Relaxed structures: Mg3ZnO4

In Mg3ZnO4, one Zn atom in 4 was replaced by Li, Al or Ga. All runs used one cell of 32 atoms, in which the atoms and the lattice relaxed.

Li substituting for Zn in Mg3ZnO4 (Cmmm), 1 in 4, relaxed in PBE (VASP):
{"group": "Fmmm", "cell": {"a": 6.02, "b": 12.019, "c": 17.058}, "sites": [["Li", "4a", 0, 0, 0], ["Mg", "8h", 0, 0.2486, 0], ["Mg", "8i", 0, 0, 0.2491], ["Mg", "32p", 0.2473, 0.1232, 0.1235], ["O", "8i", 0, 0, 0.1282], ["O", "8i", 0, 0, 0.3727], ["O", "16k", 0.25, 0.1231, 0.25], ["O", "16m", 0, 0.2496, 0.1243], ["O", "16o", 0.2441, 0.1282, 0.5], ["Zn", "4b", 0, 0, 0.5], ["Zn", "8c", 0, 0.25, 0.25]]}

Al substituting for Zn in Mg3ZnO4 (Cmmm), 1 in 4, relaxed in PBE (VASP):
{"group": "Fmmm", "cell": {"a": 6.063, "b": 12.092, "c": 17.161}, "sites": [["Al", "4a", 0, 0, 0], ["Mg", "8h", 0, 0.2484, 0.5], ["Mg", "8i", 0, 0, 0.2514], ["Mg", "32p", 0.2493, 0.1254, 0.3745], ["O", "8i", 0, 0, 0.1156], ["O", "8i", 0, 0, 0.3743], ["O", "16k", 0.25, 0.119, 0.25], ["O", "16m", 0, 0.2483, 0.3801], ["O", "16o", 0.2308, 0.1197, 0], ["Zn", "4b", 0, 0, 0.5], ["Zn", "8c", 0, 0.25, 0.25]]}

Ga substituting for Zn in Mg3ZnO4 (Cmmm), 1 in 4, relaxed in PBE (VASP):
{"group": "Fmmm", "cell": {"a": 6.077, "b": 12.142, "c": 17.172}, "sites": [["Ga", "4a", 0, 0, 0], ["Mg", "8h", 0, 0.2499, 0.5], ["Mg", "8i", 0, 0, 0.2505], ["Mg", "32p", 0.2488, 0.1256, 0.374], ["O", "8i", 0, 0, 0.1267], ["O", "8i", 0, 0, 0.3732], ["O", "16k", 0.25, 0.1218, 0.25], ["O", "16m", 0, 0.2499, 0.1234], ["O", "16o", 0.2491, 0.128, 0], ["Zn", "4b", 0, 0, 0.5], ["Zn", "8c", 0, 0.25, 0.25]]}
